Relaxed structures: Mo2Se3Te

One point defect at a time was put into Mo2Se3Te: Mo vacancy (next to 3 Se and 3 Te); Te interstitial; Cu interstitial. The perfect cell has 24 atoms. Its lattice was held, and the atoms relaxed.

A neutral Mo vacancy (next to 3 Se and 3 Te) in Mo2Se3Te (P3m1), 24-atom cell, spin-polarized, relaxed in PBE+D3(BJ) (VASP):
{"group": "P3m1", "cell": {"a": 6.664, "c": 12.972}, "sites": [["Mo", "1c", "2/3", "1/3", 0.7605], ["Mo", "3d", 0.1668, 0.3335, 0.7591], ["Mo", "3d", 0.5011, 0.0023, 0.2352], ["Se", "1a", 0, 0, 0.6315], ["Se", "1a", 0, 0, 0.8865], ["Se", "1c", "2/3", "1/3", 0.1093], ["Se", "3d", 0.0019, 0.5009, 0.8875], ["Se", "3d", 0.157, 0.3139, 0.1218], ["Se", "3d", 0.5007, 0.0013, 0.6316], ["Te", "1c", "2/3", "1/3", 0.3833], ["Te", "3d", 0.1641, 0.3282, 0.3871]]}

A neutral Te interstitial in Mo2Se3Te (P3m1), 24-atom cell, relaxed in PBE+D3(BJ) (VASP):
25
Lattice="3.332 -5.7712 0 3.332 5.7712 0 0 0 12.9716" pbc="T T T"
Se 3.4 -0.886 1.339
Se 1.723 1.961 1.268
Se 5.088 1.987 1.283
Se 3.428 4.914 1.268
Mo 5.177 -1.912 2.836
Mo 3.405 -4.736 2.939
Mo 1.665 -1.899 2.893
Mo 3.41 1.123 2.893
Te 3.484 -0.934 4.482
Te 1.752 2.009 4.842
Te 3.401 4.865 4.842
Te 5.077 1.994 4.878
Se 2.616 -0.433 6.708
Te 3.323 3.006 8.279
Se 3.301 -2.788 8.543
Se 4.997 0.151 8.543
Se 1.573 0.169 8.772
Mo 1.658 -1.833 10.224
Mo 4.966 -1.79 10.177
Mo 3.35 1.096 10.224
Mo 3.251 -4.647 10.277
Se 1.656 0.121 11.834
Se 3.305 3.017 11.812
Se 3.329 -2.732 11.859
Se 4.963 0.099 11.859

A neutral Cu interstitial in Mo2Se3Te (P3m1), 24-atom cell, relaxed in PBE+D3(BJ) (VASP):
{"group": "P3m1", "cell": {"a": 6.664, "c": 12.972}, "sites": [["Cu", "1b", "1/3", "2/3", 0.9925], ["Mo", "1a", 0, 0, 0.2418], ["Mo", "1c", "2/3", "1/3", 0.7383], ["Mo", "3d", 0.1664, 0.3328, 0.7414], ["Mo", "3d", 0.5006, 0.0012, 0.2389], ["Se", "1a", 0, 0, 0.6139], ["Se", "1a", 0, 0, 0.8702], ["Se", "1c", "2/3", "1/3", 0.1112], ["Se", "3d", 0.0008, 0.5004, 0.6136], ["Se", "3d", 0.1656, 0.3312, 0.1129], ["Se", "3d", 0.5005, 0.0009, 0.8692], ["Te", "1c", "2/3", "1/3", 0.3857], ["Te", "3d", 0.167, 0.3341, 0.3855]]}
